CaMgLa4Zn6 (I4/mmm)

CaMgLa4Zn6 was built from CaLa2Zn3 (P4/mmm) by replacing 50% of the Ca by Mg in an ordered pattern.

How was it computed?
The geometry is from r2SCAN (500 eV cutoff) under symmetry constraints. Values from the hybrid HSE06 and PBEsol follow a separate relaxation.

Computing times, on virtual CPUs of a shared AMD EPYC server
Method | k-points | One run
r2SCAN | 6×6×6 | 92 s on 1 CPU
PBEsol | 6×6×6 | 60 s on 1 CPU
r2SCAN+D3(BJ) | 6×6×6 | 52 s on 1 CPU
HSE03 | 6×6×6 | 55 s on 12 CPUs
HSE06 | 6×6×6 | 68 s on 12 CPUs
One run is the wall time to compute the 12-atom cell from scratch, at fixed geometry with those k-points, plus any analysis of its bands, orbitals and charges, which differs between methods.

r2SCAN: This metal's shear constants change too much with the k-mesh or smearing to give. HSE06 tends to make a metal's bands too wide and its moments too large, so a GGA is often nearer to measurement. The density of states is a broadened average over interpolated bands, and can be 20% or more from the value at the Fermi level itself.

What does the calculation predict?
Formation energy (eV/atom): r2SCAN gives −0.268, HSE06 gives −0.273, PBEsol gives −0.229
Volume per atom (Å³): r2SCAN gives 24.69, HSE06 gives 25.46, PBEsol gives 23.64
Bulk modulus (GPa): r2SCAN gives 44, HSE06 gives 42, PBEsol gives 46
Density of states within 0.4 eV of E_F (states/eV per atom): r2SCAN gives 0.76, HSE06 gives 0.62, PBEsol gives 0.80

It has no band gap in r2SCAN. It has none in HSE03 or HSE06 either.

What is known of its stability?
At 0 K, PBEsol finds no imaginary vibration at the zone centre. Its r2SCAN energy of mixing from CaLa2Zn3 and MgLa2Zn3 in the P4/mmm structure is −5 meV/atom.

Where are the atoms?
{"space_group": "I4/mmm (No. 139)", "abc_angstrom": [5.14, 5.14, 22.429], "angles": [90, 90, 90], "sites": [["Mg", "2a", 0, 0, 0], ["Ca", "2b", 0, 0, 0.5], ["Zn", "4d", 0, 0.5, 0.25], ["Zn", "8g", 0, 0.5, 0.0731], ["La", "4e", 0, 0, 0.1547], ["La", "4e", 0, 0, 0.3294]]}